Relaxed structures: CrPt

Films of CrPt with (101) faces were cut to different thicknesses. Each has the bulk's composition, and bare surfaces. Indices refer to the conventional cell of the ordered crystal (P4/mmm). On the cubic axes of the simpler crystal in which Cr and Pt aren't told apart, (101) is of the type {111}. The in-plane lattice was held at the bulk's, and all atoms relaxed.

The (101) surface of CrPt (P4/mmm), 6.5 Å film, spin-polarized, not the ground state, relaxed in PBEsol (doubtful):
6
Lattice="4.6265 0 0 0 2.6313 0 0 0 17.3285" pbc="T T F"
Cr 3.223 0 6.498
Pt 1.006 1.316 6.519
Cr 1.633 0 8.664
Pt 3.947 1.316 8.664
Cr 0.043 0 10.83
Pt 2.261 1.316 10.81

The (101) surface of CrPt (P4/mmm), 8.7 Å film, spin-polarized, not the ground state, relaxed in PBEsol (doubtful):
8
Lattice="4.6265 0 0 0 2.6313 0 0 0 19.4927" pbc="T T F"
Cr 3.224 0 6.503
Pt 1.008 1.316 6.489
Cr 1.736 0 8.55
Pt 4.022 1.316 8.685
Pt 2.375 1.316 10.808
Cr 0.035 0 10.943
Cr 3.173 0 12.99
Pt 0.763 1.316 13.004

The (101) surface of CrPt (P4/mmm), 10.8 Å film, spin-polarized, not the ground state, relaxed in PBEsol (doubtful):
10
Lattice="4.6265 0 0 0 2.6313 0 0 0 21.657" pbc="T T F"
Cr 3.234 0 6.473
Pt 1.017 1.316 6.503
Cr 1.67 0 8.617
Pt 3.982 1.316 8.663
Cr 0.137 0 10.828
Pt 2.45 1.316 10.828
Cr 3.231 0 13.04
Pt 0.918 1.316 12.994
Cr 1.667 0 15.184
Pt 3.884 1.316 15.154

The (101) surface of CrPt (P4/mmm), 13.0 Å film, spin-polarized, not the ground state, relaxed in PBEsol (doubtful):
12
Lattice="4.6265 0 0 0 2.6313 0 0 0 23.8212" pbc="T T F"
Cr 3.203 0 6.504
Pt 0.983 1.316 6.487
Cr 1.709 0 8.553
Pt 4.006 1.316 8.692
Pt 2.414 1.316 10.808
Cr 0.06 0 10.923
Cr 3.343 0 12.898
Pt 0.99 1.316 13.013
Pt 4.024 1.316 15.129
Cr 1.695 0 15.268
Cr 0.2 0 17.317
Pt 2.42 1.316 17.334
